ZnRuGa (Cmcm)

This crystal was built from MgRuGa (Cmcm) by replacing Mg by Zn.

r2SCAN: meta-GGA DFT (our DFT code), gave the structure
HSE06: hybrid DFT (our DFT code), relaxed for itself

Computing times, on virtual CPUs of a shared AMD EPYC server
Method | k-points | One run
r2SCAN (our DFT code) | 9×9×8 | 64 s on 1 CPU
r2SCAN-L (VASP) | 9×9×8 | not given
r2SCAN+SOC (our DFT code) | 9×9×8 | 81 s on 2 CPUs
HSEsol (our DFT code) | 7×7×7 | 46 s on 4 CPUs
HSE06 (our DFT code) | 7×7×7 | 49 s on 4 CPUs
One run is the wall time to compute the 6-atom cell from scratch, at fixed geometry with those k-points, plus any analysis of its bands, orbitals and charges, which differs between methods.

The plasma energy is the unscreened one, from the bands' slopes on the Fermi surface, which was sampled on a fine grid of its own, and not on the k-mesh. It is not the plasmon's energy, which is shifted by transitions between bands. Among metals that have been measured, Drude fits to optical data mostly come within 10% of such values for simple and noble metals. They are up to about 40% lower for transition metals and their compounds, and lower still for strongly correlated ones. The mean over directions is a root mean square. The resistivity is only the part that phonons cause in a perfect, ordered crystal, by the Boltzmann equation with harmonic phonons and no thermal expansion. In tests, half of 74 compounds measured 1.1 to 2 times r2SCAN's value, or 1.2 to 2.1 times PBEsol's, in part from their defects. A quarter measured more, carbides often several times as much, and a few about a third less than was computed. The mean over directions is the inverse of the mean conductivity, and is near a polycrystal's value. HSE06 tends to make a metal's bands too wide and its moments too large, so a GGA is often nearer to measurement.

{"space_group": "Cmcm (No. 63)", "abc_angstrom": [4.412, 8.449, 4.452], "angles": [90, 90, 90], "sites": [["Zn", "4c", 0, 0.0788, 0.75], ["Ga", "4c", 0, 0.6014, 0.25], ["Ru", "4c", 0, 0.2562, 0.25]]}

Method | Formation energy (eV/atom) | Volume per atom (Å³) | Resistivity from phonons at 300 K (mean over directions), in μΩ cm | Drude plasma energy (mean over directions), in eV
r2SCAN | −0.184 | 13.83 | 40.1 | 4.11
HSE06 | −0.270 | 14.01 | n/a | n/a

It has no band gap in r2SCAN. It has none in HSEsol or HSE06 either.

At 0 K, r2SCAN finds no imaginary vibration in a supercell of 162 atoms.